Relaxed structures: MgCdZnO3

A uniaxial stress strained MgCdZnO3 along [100]. Positive strain is tensile. Indices refer to the conventional cell of the ordered crystal (Imm2). On the tetragonal axes of the simpler crystal in which Mg and Zn aren't told apart, [100] is of the type <100>. The atoms and the rest of the lattice relaxed, so that the only stress is the imposed one.

MgCdZnO3 (Imm2), relaxed in PBE (VASP):
{"group": "Imm2", "cell": {"a": 3.373, "b": 3.384, "c": 14.426}, "sites": [["Cd", "2b", 0, 0.5, 0.0007], ["Mg", "2b", 0, 0.5, 0.6746], ["O", "2a", 0, 0, 0.1005], ["O", "2a", 0, 0, 0.4009], ["O", "2a", 0, 0, 0.7484], ["Zn", "2b", 0, 0.5, 0.3249]]}

MgCdZnO3 (Imm2), -3% uniaxial strain along [100], relaxed in PBE (VASP):
{"group": "Imm2", "cell": {"a": 3.272, "b": 3.367, "c": 14.789}, "sites": [["Cd", "2a", 0, 0, 0.0017], ["Mg", "2a", 0, 0, 0.6748], ["O", "2b", 0, 0.5, 0.0991], ["O", "2b", 0, 0.5, 0.4007], ["O", "2b", 0, 0.5, 0.7475], ["Zn", "2a", 0, 0, 0.3262]]}

MgCdZnO3 (Imm2), -1.5% uniaxial strain along [100], relaxed in PBE (VASP):
{"group": "Imm2", "cell": {"a": 3.322, "b": 3.375, "c": 14.61}, "sites": [["Cd", "2a", 0, 0, 0.0012], ["Mg", "2a", 0, 0, 0.6747], ["O", "2b", 0, 0.5, 0.0998], ["O", "2b", 0, 0.5, 0.4008], ["O", "2b", 0, 0.5, 0.7479], ["Zn", "2a", 0, 0, 0.3256]]}

MgCdZnO3 (Imm2), +1.5% uniaxial strain along [100], relaxed in PBE (VASP):
{"group": "Imm2", "cell": {"a": 3.395, "b": 3.423, "c": 14.223}, "sites": [["Cd", "2a", 0, 0, 0.9998], ["Mg", "2a", 0, 0, 0.3254], ["O", "2b", 0, 0.5, 0.099], ["O", "2b", 0, 0.5, 0.3988], ["O", "2b", 0, 0.5, 0.7512], ["Zn", "2a", 0, 0, 0.6757]]}

MgCdZnO3 (Imm2), +3% uniaxial strain along [100], relaxed in PBE (VASP):
{"group": "Imm2", "cell": {"a": 3.407, "b": 3.474, "c": 14.007}, "sites": [["Cd", "2a", 0, 0, 0.0003], ["Mg", "2a", 0, 0, 0.3255], ["O", "2b", 0, 0.5, 0.099], ["O", "2b", 0, 0.5, 0.398], ["O", "2b", 0, 0.5, 0.7508], ["Zn", "2a", 0, 0, 0.6765]]}

MgCdZnO3 (Imm2), +3% uniaxial strain along [100], other dimensions held, relaxed in PBE (VASP):
{"group": "Imm2", "cell": {"a": 3.384, "b": 3.474, "c": 14.426}, "sites": [["Cd", "2b", 0, 0.5, 0.0006], ["Mg", "2b", 0, 0.5, 0.326], ["O", "2a", 0, 0, 0.0982], ["O", "2a", 0, 0, 0.3987], ["O", "2a", 0, 0, 0.7505], ["Zn", "2b", 0, 0.5, 0.676]]}
